Relaxed structures: HFeO2

Shear strain was applied to HFeO2 between [100] and [001]. The strain is the decrease of the right angle between them, in hundredths of a radian. Only the atoms relaxed in the strained cells.

HFeO2 (Pmn21), spin-polarized, relaxed in LDA (VASP):
{"group": "Pmn2_1", "cell": {"a": 2.75, "b": 4.159, "c": 4.646}, "sites": [["Fe", "2a", 0, 0.7454, 0.0084], ["H", "2a", 0, 0.7623, 0.5043], ["O", "2a", 0, 0.5147, 0.6589], ["O", "2a", 0, 0.984, 0.3602]]}

HFeO2 (Pmn21), +2.25% shear strain between [100] and [001], spin-polarized, relaxed in LDA (VASP):
{"group": "Pc", "cell": {"a": 2.75, "b": 4.159, "c": 5.346, "beta": 119.66}, "sites": [["Fe", "2a", 0.9921, 0.2499, 0.4921], ["H", "2a", 0.4919, 0.2504, 0.9919], ["O", "2a", 0.3453, 0.4839, 0.8433], ["O", "2a", 0.6389, 0.0159, 0.1409]]}

HFeO2 (Pmn21), +4.5% shear strain between [100] and [001], spin-polarized, relaxed in LDA (VASP):
{"group": "Pc", "cell": {"a": 2.75, "b": 4.159, "c": 5.293, "beta": 118.7}, "sites": [["Fe", "2a", 0.992, 0.2503, 0.492], ["H", "2a", 0.4925, 0.2491, 0.9924], ["O", "2a", 0.347, 0.4842, 0.8429], ["O", "2a", 0.6367, 0.0162, 0.1408]]}

HFeO2 (Pmn21), +6.75% shear strain between [100] and [001], spin-polarized, relaxed in LDA (VASP):
{"group": "Pc", "cell": {"a": 2.751, "b": 4.159, "c": 5.24, "beta": 117.73}, "sites": [["Fe", "2a", 0.9921, 0.2498, 0.4921], ["H", "2a", 0.4919, 0.2504, 0.9919], ["O", "2a", 0.3493, 0.4838, 0.8432], ["O", "2a", 0.6349, 0.0161, 0.1411]]}
